Crystal record: KHCl2 (I4/mcm)

This crystal was built from KHF2 (I4/mcm) by replacing F by Cl.

Method
The geometry is from PBEsol (Quantum ESPRESSO, 45 Ry cutoff) under symmetry constraints. Single-point runs followed with the hybrid HSE06 (VASP). Values from the machine-learned potential PET-MAD-S 1.6 and LAK (VASP) follow a separate relaxation.

Computing times, on virtual CPUs of a shared Intel Xeon server
Method | k-points | One run
PBEsol (Quantum ESPRESSO) | 5×5×5 | 3.3 min on 1 CPU
LAK (VASP) | 5×5×5 | not given
HSE06 (VASP) | 3×3×3 | not given
PET-MAD-S 1.6 | n/a | under 1 s on 1 CPU
One run is the wall time to compute the 8-atom cell from scratch, at fixed geometry with those k-points, plus any analysis of its bands, orbitals and charges, which differs between methods.

Structure
The crystal is tetragonal (I4/mcm). Its primitive cell in POSCAR format:
KHCl2
1.0
-3.4193 3.4193 3.9194
3.4193 -3.4193 3.9194
3.4193 3.4193 -3.9194
H Cl K
2 4 2
Direct
0.5 0 0.5
0 0.5 0.5
0.3389 0.8389 0.1778
0.8389 0.6611 0.5
0.6611 0.1611 0.8222
0.1611 0.3389 0.5
0.75 0.75 0
0.25 0.25 0

Properties
Band gap (eV): PBEsol gives 5.49, HSE06 gives 6.94, LAK gives 6.34
Formation energy (eV/atom): PBEsol gives −1.340, PET-MAD-S 1.6 gives −1.434, LAK gives −1.494
Volume per atom (Å³): PBEsol gives 22.91, PET-MAD-S 1.6 gives 23.46, LAK gives 22.57
Mean static permittivity: PBEsol gives 7.5
Bulk modulus (GPa): PBEsol gives 16, PET-MAD-S 1.6 gives 17
Harmonic-mean electron mass (m_e): PBEsol gives 0.417, LAK gives 0.427
Mean electronic permittivity: PBEsol gives 2.61
Shear modulus (GPa): PBEsol gives 9, PET-MAD-S 1.6 gives 10
Debye temperature from elasticity (K): PBEsol gives 243, PET-MAD-S 1.6 gives 258

In PBEsol the gap is nearly direct; the valence edge is mainly Cl p; the conduction edge is mainly K s and Cl s.

Stability
At 0 K, PBEsol finds no imaginary vibration at the zone centre.